Magnetic moments of Ni21C6Sb2 (Fm-3m)

The starting structure is that of Ni21B6Sb2 (Fm-3m), with B replaced by C.

Method
VASP relaxed the atoms and the lattice in PBE, with PBE PAW potentials (C, Ni_pv, Sb), a 520 eV cutoff, Gaussian smearing of 0.1 eV and 5×5×5 k-points along the computed cell's own vectors. The spins are collinear and spin–orbit coupling is left out, so no moment has an orbital part. An atom's moment is the part within a sphere round it, so the atoms' moments needn't add up to the cell's.

Computing times, on virtual CPUs of a shared Intel Xeon server
Method | k-points | Work | Runs | Total CPU time
PBE (VASP) | 5×5×5 | 1 cell of 29 atoms, relaxed | 2 | 97 min
A total includes any relaxation, mostly from another method's geometry, and further runs for band edges, spin states, other properties or references, whose cells and meshes can differ.

The PBE formation energy is against the pure elements, each relaxed by the same method, and has no fitted corrections. In a test on known compounds, such values lay typically 0.05 eV per atom from measured enthalpies, and over 0.18 in one case of ten.

Structure
The crystal is cubic, Fm-3m (No. 225), with a = 10.490 Å. These and the sites are of the conventional cell, and the computed one has 29 atoms.

Element | Site | Position | Spin moment in PBE (μB)
C | 24e | 0, 0, 0.2658 | 0.00
Ni | 48h | 0, 0.1685, 0.1685 | 0.00
Ni | 32f | 0.1141, 0.1141, 0.3859 | 0.00
Ni | 4a | 0, 0, 0 | 0.00
Sb | 8c | 1/4, 1/4, 1/4 | 0.00

Results
Property | Method and value
Net spin moment of the 29-atom cell | PBE gives 0.00 μB
Formation energy | PBE gives 0.105 eV/atom
Volume | PBE gives 9.95 Å³ per atom

In PBE the state given has no atom with a moment of 0.1 μB or more, and no gap or one of under 0.1 eV. Its spins started with sizes of 1.5 μB on Ni. The crystal was relaxed from a start with parallel spins. No antiparallel start was tried, and one might keep its moments. The relaxation kept the symmetry of the atoms and their starting spins. Any distortions of under 0.02 Å were then averaged out.

As the formation energy is positive, the crystal is unstable against its elements in this method.